Relaxed structures: TiSn2S6

In a sheet of TiSn2S6, one Ti atom in 4 was replaced by Sc or Nb. All runs used one cell of 36 atoms, in which the atoms and the in-plane lattice relaxed.

Sc substituting for Ti in a sheet of TiSn2S6, 1 in 4, relaxed in r2SCAN (VASP):
36
Lattice="12.554 0 0 -6.277 10.8721 0 0 0 15.8927" pbc="T T F"
S 2.142 0 6.469
S 8.273 0 6.507
S 5.274 1.756 6.515
S -1.071 1.855 6.469
S 2.14 3.707 6.507
S 8.396 3.689 6.515
S -1.116 5.446 6.515
S 5.161 5.426 6.515
S -4.137 7.165 6.507
S 2.119 7.183 6.515
S 5.206 9.017 6.469
S -1.003 9.116 6.515
Sc 0 0 7.946
Ti 6.277 0 7.946
Sn 3.137 1.811 7.946
Sn 9.417 1.811 7.946
Sn 0 3.623 7.946
Sn 6.277 3.624 7.946
Ti -3.139 5.436 7.946
Ti 3.139 5.436 7.946
Sn 0 7.248 7.946
Sn 6.277 7.25 7.946
Sn -3.14 9.061 7.946
Sn 3.14 9.061 7.946
S 4.281 0 9.386
S 10.412 0 9.424
S 7.28 1.756 9.378
S 1.071 1.855 9.424
S -2.14 3.707 9.386
S 4.158 3.689 9.378
S 1.116 5.446 9.378
S 7.393 5.426 9.378
S -2.119 7.183 9.378
S 4.137 7.165 9.386
S -5.206 9.017 9.424
S 1.003 9.116 9.378

Sc substituting for Ti in a sheet of TiSn2S6, 1 in 4, relaxed in PBEsol (GPAW):
36
Lattice="12.4231 0 0 -6.2116 10.7587 0 0 0 15.8927" pbc="T T F"
S 2.107 0 6.456
S 8.173 0 6.495
S 5.222 1.728 6.501
S -1.054 1.825 6.456
S 2.125 3.681 6.495
S 8.315 3.658 6.501
S -1.114 5.386 6.501
S 5.097 5.372 6.501
S -4.086 7.078 6.495
S 2.104 7.101 6.501
S 5.158 8.934 6.456
S -0.99 9.03 6.501
Sc 0 0 7.946
Ti 6.212 0 7.946
Sn 3.104 1.792 7.946
Sn 9.319 1.792 7.946
Sn 0 3.585 7.946
Sn 6.212 3.586 7.946
Ti -3.106 5.379 7.946
Ti 3.106 5.379 7.946
Sn 0 7.172 7.946
Sn 6.212 7.174 7.946
Sn -3.107 8.966 7.946
Sn 3.107 8.966 7.946
S 4.25 0 9.398
S 10.316 0 9.437
S 7.201 1.728 9.392
S 1.054 1.825 9.437
S -2.125 3.681 9.398
S 4.108 3.658 9.392
S 1.114 5.386 9.392
S 7.326 5.372 9.392
S -2.104 7.101 9.392
S 4.086 7.078 9.398
S -5.158 8.934 9.437
S 0.99 9.03 9.392

Nb substituting for Ti in a sheet of TiSn2S6, 1 in 4, relaxed in r2SCAN (VASP):
36
Lattice="12.5746 0 0 -6.2873 10.8899 0 0 0 15.8927" pbc="T T F"
S 2.031 0 6.512
S 8.316 0 6.525
S -1.016 1.759 6.512
S 5.287 1.753 6.512
S 2.129 3.688 6.525
S 8.413 3.703 6.512
S 5.162 5.434 6.512
S -1.126 5.455 6.512
S -4.158 7.202 6.525
S 2.126 7.187 6.512
S -1 9.137 6.512
S 5.272 9.131 6.512
Nb 0 0 7.946
Ti 6.287 0 7.946
Sn 3.174 1.833 7.946
Sn 9.4 1.833 7.946
Sn 6.287 3.63 7.946
Sn 0 3.665 7.946
Ti -3.144 5.445 7.946
Ti 3.144 5.445 7.946
Sn 6.287 7.224 7.946
Sn 0 7.26 7.946
Sn -3.113 9.057 7.946
Sn 3.113 9.057 7.946
S 4.259 0 9.367
S 10.543 0 9.38
S 1.016 1.759 9.38
S 7.287 1.753 9.381
S -2.129 3.688 9.367
S 4.162 3.703 9.381
S 7.413 5.434 9.381
S 1.126 5.455 9.381
S -2.126 7.187 9.381
S 4.158 7.202 9.367
S -5.272 9.131 9.38
S 1 9.137 9.381

Nb substituting for Ti in a sheet of TiSn2S6, 1 in 4, relaxed in PBEsol (GPAW):
36
Lattice="12.4652 0 0 -6.2326 10.7952 0 0 0 15.8927" pbc="T T F"
S 2.004 0 6.505
S 8.233 0 6.515
S -1.002 1.736 6.505
S 5.249 1.726 6.503
S 2.116 3.665 6.515
S 8.346 3.682 6.503
S -1.129 5.409 6.503
S 5.103 5.386 6.503
S -4.117 7.13 6.515
S 2.113 7.113 6.503
S -0.984 9.069 6.503
S 5.231 9.06 6.505
Nb 0 0 7.946
Ti 6.233 0 7.946
Sn 3.148 1.817 7.946
Sn 9.317 1.817 7.946
Sn 0 3.635 7.946
Sn 6.233 3.598 7.946
Ti -3.116 5.398 7.946
Ti 3.116 5.398 7.946
Sn 0 7.197 7.946
Sn 6.233 7.16 7.946
Sn -3.085 8.978 7.946
Sn 3.085 8.978 7.946
S 4.232 0 9.377
S 10.461 0 9.388
S 1.002 1.736 9.388
S 7.216 1.726 9.39
S -2.116 3.665 9.377
S 4.119 3.682 9.39
S 1.129 5.409 9.39
S 7.362 5.386 9.39
S -2.113 7.113 9.39
S 4.117 7.13 9.377
S -5.231 9.06 9.388
S 0.984 9.069 9.39
